Relaxed structures: Sb2S3

A uniaxial stress strained Sb2S3 along [001]. Positive strain is tensile. The atoms and the rest of the lattice relaxed, so that the only stress is the imposed one.

Sb2S3 (Pnma), -1% uniaxial strain along [001], relaxed in HSE06+D3 (VASP):
{"group": "Pnma", "cell": {"a": 11.587, "b": 3.818, "c": 11.079}, "sites": [["S", "4c", 0.047, 0.25, 0.6237], ["S", "4c", 0.1246, 0.75, 0.0599], ["S", "4c", 0.2034, 0.25, 0.311], ["Sb", "4c", 0.0315, 0.25, 0.1736], ["Sb", "4c", 0.1459, 0.75, 0.4664]]}

Sb2S3 (Pnma), -1% uniaxial strain along [001], relaxed in rVV10 (our DFT code):
{"group": "Pnma", "cell": {"a": 11.564, "b": 3.933, "c": 11.16}, "sites": [["S", "4c", 0.0494, 0.25, 0.6267], ["S", "4c", 0.1243, 0.75, 0.0583], ["S", "4c", 0.2091, 0.25, 0.3076], ["Sb", "4c", 0.0263, 0.25, 0.1724], ["Sb", "4c", 0.1501, 0.75, 0.464]]}

Sb2S3 (Pnma), -1% uniaxial strain along [001], relaxed in r2SCAN+D3(BJ) (our DFT code):
{"group": "Pnma", "cell": {"a": 11.488, "b": 3.845, "c": 11.086}, "sites": [["S", "4c", 0.0487, 0.25, 0.6236], ["S", "4c", 0.1238, 0.75, 0.0601], ["S", "4c", 0.2049, 0.25, 0.3089], ["Sb", "4c", 0.0282, 0.25, 0.1729], ["Sb", "4c", 0.1479, 0.75, 0.4655]]}

Sb2S3 (Pnma), +1% uniaxial strain along [001], relaxed in HSE06+D3 (VASP):
{"group": "Pnma", "cell": {"a": 11.51, "b": 3.805, "c": 11.303}, "sites": [["S", "4c", 0.0489, 0.25, 0.6212], ["S", "4c", 0.1248, 0.75, 0.0624], ["S", "4c", 0.2031, 0.25, 0.3119], ["Sb", "4c", 0.0326, 0.25, 0.1751], ["Sb", "4c", 0.1456, 0.75, 0.4659]]}

Sb2S3 (Pnma), +1% uniaxial strain along [001], relaxed in rVV10 (our DFT code):
{"group": "Pnma", "cell": {"a": 11.476, "b": 3.917, "c": 11.386}, "sites": [["S", "4c", 0.0511, 0.25, 0.6245], ["S", "4c", 0.1242, 0.75, 0.0601], ["S", "4c", 0.2092, 0.25, 0.3086], ["Sb", "4c", 0.0277, 0.25, 0.1737], ["Sb", "4c", 0.1498, 0.75, 0.4637]]}

Sb2S3 (Pnma), +1% uniaxial strain along [001], relaxed in r2SCAN+D3(BJ) (our DFT code):
{"group": "Pnma", "cell": {"a": 11.426, "b": 3.829, "c": 11.31}, "sites": [["S", "4c", 0.0504, 0.25, 0.6212], ["S", "4c", 0.1241, 0.75, 0.062], ["S", "4c", 0.2047, 0.25, 0.3098], ["Sb", "4c", 0.0299, 0.25, 0.1742], ["Sb", "4c", 0.1474, 0.75, 0.4651]]}

Sb2S3 (Pnma), +2% uniaxial strain along [001], relaxed in HSE06+D3 (VASP):
{"group": "Pnma", "cell": {"a": 11.478, "b": 3.798, "c": 11.415}, "sites": [["S", "4c", 0.0498, 0.25, 0.6199], ["S", "4c", 0.125, 0.75, 0.0638], ["S", "4c", 0.2031, 0.25, 0.3125], ["Sb", "4c", 0.0333, 0.25, 0.176], ["Sb", "4c", 0.1454, 0.75, 0.4658]]}

Sb2S3 (Pnma), +2% uniaxial strain along [001], relaxed in rVV10 (our DFT code):
{"group": "Pnma", "cell": {"a": 11.435, "b": 3.91, "c": 11.498}, "sites": [["S", "4c", 0.0519, 0.25, 0.6233], ["S", "4c", 0.1241, 0.75, 0.0613], ["S", "4c", 0.2093, 0.25, 0.3092], ["Sb", "4c", 0.0285, 0.25, 0.1747], ["Sb", "4c", 0.1497, 0.75, 0.4637]]}

Sb2S3 (Pnma), +2% uniaxial strain along [001], relaxed in r2SCAN+D3(BJ) (our DFT code):
{"group": "Pnma", "cell": {"a": 11.398, "b": 3.821, "c": 11.422}, "sites": [["S", "4c", 0.0512, 0.25, 0.62], ["S", "4c", 0.1242, 0.75, 0.0632], ["S", "4c", 0.2046, 0.25, 0.3103], ["Sb", "4c", 0.0308, 0.25, 0.175], ["Sb", "4c", 0.1472, 0.75, 0.4651]]}

Sb2S3 (Pnma), +2% uniaxial strain along [001], relaxed in LDA (CP2K):
{"group": "Pnma", "cell": {"a": 11.028, "b": 3.811, "c": 11.04}, "sites": [["S", "4c", 0.0524, 0.25, 0.6262], ["S", "4c", 0.1257, 0.75, 0.0586], ["S", "4c", 0.2122, 0.25, 0.3066], ["Sb", "4c", 0.0215, 0.25, 0.1739], ["Sb", "4c", 0.1542, 0.75, 0.4648]]}

Sb2S3 (Pnma), +2% uniaxial strain along [001], other dimensions held, relaxed in HSE06+D3 (VASP):
{"group": "Pnma", "cell": {"a": 11.546, "b": 3.812, "c": 11.415}, "sites": [["S", "4c", 0.0494, 0.25, 0.6198], ["S", "4c", 0.1246, 0.75, 0.0641], ["S", "4c", 0.202, 0.25, 0.313], ["Sb", "4c", 0.0337, 0.25, 0.176], ["Sb", "4c", 0.1445, 0.75, 0.4659]]}

Sb2S3 (Pnma), +2% uniaxial strain along [001], other dimensions held, relaxed in rVV10 (our DFT code):
{"group": "Pnma", "cell": {"a": 11.518, "b": 3.925, "c": 11.498}, "sites": [["S", "4c", 0.0514, 0.25, 0.6232], ["S", "4c", 0.124, 0.75, 0.0613], ["S", "4c", 0.2082, 0.25, 0.3098], ["Sb", "4c", 0.0294, 0.25, 0.1744], ["Sb", "4c", 0.1487, 0.75, 0.4639]]}

Sb2S3 (Pnma), +2% uniaxial strain along [001], other dimensions held, relaxed in r2SCAN+D3(BJ) (our DFT code):
{"group": "Pnma", "cell": {"a": 11.459, "b": 3.836, "c": 11.422}, "sites": [["S", "4c", 0.0508, 0.25, 0.6199], ["S", "4c", 0.124, 0.75, 0.0634], ["S", "4c", 0.2037, 0.25, 0.3109], ["Sb", "4c", 0.0313, 0.25, 0.175], ["Sb", "4c", 0.1464, 0.75, 0.4652]]}
